Relaxed structures: Ba2CaBiO6

In Ba2CaBiO6, one Ca atom in 4 was replaced by Na or Cd. All runs used one cell of 40 atoms, in which the atoms and the lattice relaxed.

Ba2CaBiO6 (R-3), relaxed in r2SCAN+SOC:
{"group": "R-3", "cell": {"a": 6.152, "c": 14.774}, "sites": [["Ba", "6c", 0, 0, 0.2509], ["Bi", "3b", 0, 0, 0.5], ["Ca", "3a", 0, 0, 0], ["O", "18f", 0.0171, 0.5626, 0.2473]]}

Na substituting for Ca in Ba2CaBiO6 (R-3), 1 in 4, relaxed in r2SCAN:
{"group": "R-3", "cell": {"a": 12.309, "c": 14.737}, "sites": [["Ba", "6c", 0, 0, 0.2465], ["Ba", "18f", 0.0052, 0.5025, 0.7481], ["Bi", "3b", 0, 0, 0.5], ["Bi", "9d", 0, 0.5, 0.5], ["Ca", "9e", 0, 0.5, 0], ["Na", "3a", 0, 0, 0], ["O", "18f", 0.0068, 0.28, 0.7539], ["O", "18f", 0.0088, 0.7815, 0.7519], ["O", "18f", 0.0485, 0.891, 0.4193], ["O", "18f", 0.0641, 0.1768, 0.9139]]}

Na substituting for Ca in Ba2CaBiO6 (R-3), 1 in 4, relaxed in PBEsol:
{"group": "R-3", "cell": {"a": 12.269, "c": 14.598}, "sites": [["Ba", "6c", 0, 0, 0.2472], ["Ba", "18f", 0.0041, 0.5019, 0.7473], ["Bi", "3b", 0, 0, 0.5], ["Bi", "9d", 0, 0.5, 0.5], ["Ca", "9e", 0, 0.5, 0], ["Na", "3a", 0, 0, 0], ["O", "18f", 0.0075, 0.2849, 0.7521], ["O", "18f", 0.0076, 0.7856, 0.7522], ["O", "18f", 0.045, 0.8873, 0.4185], ["O", "18f", 0.0584, 0.1772, 0.9148]]}

Na substituting for Ca in Ba2CaBiO6 (R-3), 1 in 4, relaxed in r2SCAN+SOC:
{"group": "R-3", "cell": {"a": 12.311, "c": 14.721}, "sites": [["Ba", "6c", 0, 0, 0.2465], ["Ba", "18f", 0.0053, 0.5025, 0.7481], ["Bi", "3b", 0, 0, 0.5], ["Bi", "9d", 0, 0.5, 0.5], ["Ca", "9e", 0, 0.5, 0], ["Na", "3a", 0, 0, 0], ["O", "18f", 0.0067, 0.28, 0.7539], ["O", "18f", 0.0087, 0.7815, 0.752], ["O", "18f", 0.0485, 0.891, 0.4193], ["O", "18f", 0.0641, 0.1769, 0.914]]}

Cd substituting for Ca in Ba2CaBiO6 (R-3), 1 in 4, relaxed in r2SCAN:
{"group": "R-3", "cell": {"a": 12.26, "c": 14.726}, "sites": [["Ba", "6c", 0, 0, 0.2489], ["Ba", "18f", 0.0009, 0.5001, 0.7491], ["Bi", "3b", 0, 0, 0.5], ["Bi", "9d", 0, 0.5, 0.5], ["Ca", "9e", 0, 0.5, 0], ["Cd", "3a", 0, 0, 0], ["O", "18f", 0.007, 0.2791, 0.755], ["O", "18f", 0.0111, 0.7805, 0.7507], ["O", "18f", 0.0521, 0.8936, 0.4193], ["O", "18f", 0.0585, 0.1705, 0.9146]]}

Cd substituting for Ca in Ba2CaBiO6 (R-3), 1 in 4, relaxed in PBEsol:
{"group": "R-3", "cell": {"a": 12.223, "c": 14.589}, "sites": [["Ba", "6c", 0, 0, 0.2493], ["Ba", "18f", 0.0003, 0.4997, 0.7486], ["Bi", "3b", 0, 0, 0.5], ["Bi", "9d", 0, 0.5, 0.5], ["Ca", "9e", 0, 0.5, 0], ["Cd", "3a", 0, 0, 0], ["O", "18f", 0.0065, 0.2835, 0.7544], ["O", "18f", 0.0111, 0.785, 0.7495], ["O", "18f", 0.048, 0.8893, 0.4186], ["O", "18f", 0.0534, 0.1703, 0.9149]]}

Cd substituting for Ca in Ba2CaBiO6 (R-3), 1 in 4, relaxed in r2SCAN+SOC:
{"group": "R-3", "cell": {"a": 12.257, "c": 14.712}, "sites": [["Ba", "6c", 0, 0, 0.2488], ["Ba", "18f", 0.0008, 0.5, 0.7491], ["Bi", "3b", 0, 0, 0.5], ["Bi", "9d", 0, 0.5, 0.5], ["Ca", "9e", 0, 0.5, 0], ["Cd", "3a", 0, 0, 0], ["O", "18f", 0.007, 0.2792, 0.755], ["O", "18f", 0.0112, 0.7805, 0.7506], ["O", "18f", 0.0522, 0.8936, 0.4193], ["O", "18f", 0.058, 0.1701, 0.9147]]}
